Relaxed structures: BaTiO3

In BaTiO3, every Ba atom was replaced by Mg, Ca, Sr or Pb. Each began in the structure of BaTiO3, and the atoms and the lattice relaxed within its symmetry.

BaTiO3 (P4mm), relaxed in PBE (VASP):
{"group": "P4mm", "cell": {"a": 3.996, "c": 4.227}, "sites": [["Ba", "1b", 0.5, 0.5, 0.5904], ["O", "1a", 0, 0, 0.5385], ["O", "2c", 0, 0.5, 0.061], ["Ti", "1a", 0, 0, 0.1092]]}

MgTiO3 (P4mm), unstable to distortion according to a learned potential, relaxed in PBE (VASP):
{"group": "P4mm", "cell": {"a": 3.727, "c": 4.657}, "sites": [["Mg", "1b", 0.5, 0.5, 0.7958], ["O", "1a", 0, 0, 0.4868], ["O", "2c", 0, 0.5, 0.9801], ["Ti", "1a", 0, 0, 0.1173]]}

CaTiO3 (P4mm), unstable to distortion according to a learned potential, relaxed in PBE (VASP):
{"group": "P4mm", "cell": {"a": 3.77, "c": 4.483}, "sites": [["Ca", "1b", 0.5, 0.5, 0.6939], ["O", "1a", 0, 0, 0.5178], ["O", "2c", 0, 0.5, 0.0133], ["Ti", "1a", 0, 0, 0.1217]]}

SrTiO3 (P4mm), relaxed in PBE (VASP):
{"group": "P4mm", "cell": {"a": 3.932, "c": 3.984}, "sites": [["O", "1a", 0, 0, 0.5596], ["O", "2c", 0, 0.5, 0.0599], ["Sr", "1b", 0.5, 0.5, 0.589], ["Ti", "1a", 0, 0, 0.0918]]}

PbTiO3 (P4mm), held on the lattice of BaTiO3, relaxed in PBE (VASP):
{"group": "P4mm", "cell": {"a": 3.996, "c": 4.227}, "sites": [["O", "1a", 0, 0, 0.5273], ["O", "2c", 0, 0.5, 0.029], ["Pb", "1b", 0.5, 0.5, 0.6638], ["Ti", "1a", 0, 0, 0.111]]}
